Relaxed structures: NaCrS2

Films of NaCrS2 with (11-20) faces were cut to different thicknesses. Each has the bulk's composition, and bare surfaces. Indices refer to the conventional cell of the ordered crystal (P-3m1). The in-plane lattice was held at the bulk's, and all atoms relaxed.

The (11-20) surface of NaCrS2 (P-3m1), 3.5 Å film, spin-polarized, relaxed in PBEsol (GPAW):
8
Lattice="6.5182 0 0 0 6.0982 0 0 0 14.7605" pbc="T T F"
S 1.233 1.523 6.262
S 5.285 4.576 6.262
Cr 0 0 7.382
Na 3.259 0 7.391
Cr 0 3.049 7.379
Na 3.259 3.049 7.369
S 5.285 1.526 8.498
S 1.233 4.572 8.498

The (11-20) surface of NaCrS2 (P-3m1), 5.3 Å film, spin-polarized, relaxed in PBEsol (GPAW):
12
Lattice="6.5182 0 0 0 6.0982 0 0 0 16.521" pbc="T T F"
Na 3.259 3.049 6.275
S 1.128 1.253 6.46
S 5.39 4.845 6.46
Cr 0 3.049 7.078
Cr 0 0 8.261
Na 3.259 0 8.261
S 5.034 1.891 8.261
S 1.484 4.207 8.261
Cr 0 3.049 9.443
S 1.128 1.253 10.061
S 5.39 4.845 10.061
Na 3.259 3.049 10.246

The (11-20) surface of NaCrS2 (P-3m1), 7.0 Å film, spin-polarized, relaxed in PBEsol (GPAW):
16
Lattice="6.5182 0 0 0 6.0982 0 0 0 18.2816" pbc="T T F"
Na 3.259 3.049 6.448
S 1.205 1.18 6.461
S 5.313 4.918 6.461
Cr 0 3.049 6.876
Na 3.259 0 7.97
Cr 0 0 8.16
S 5.189 1.983 8.343
S 1.329 4.116 8.343
S 1.329 1.066 9.938
S 5.189 5.032 9.938
Cr 0 3.049 10.121
Na 3.259 3.049 10.312
Cr 0 0 11.405
Na 3.259 0 11.833
S 5.313 1.869 11.821
S 1.205 4.229 11.821
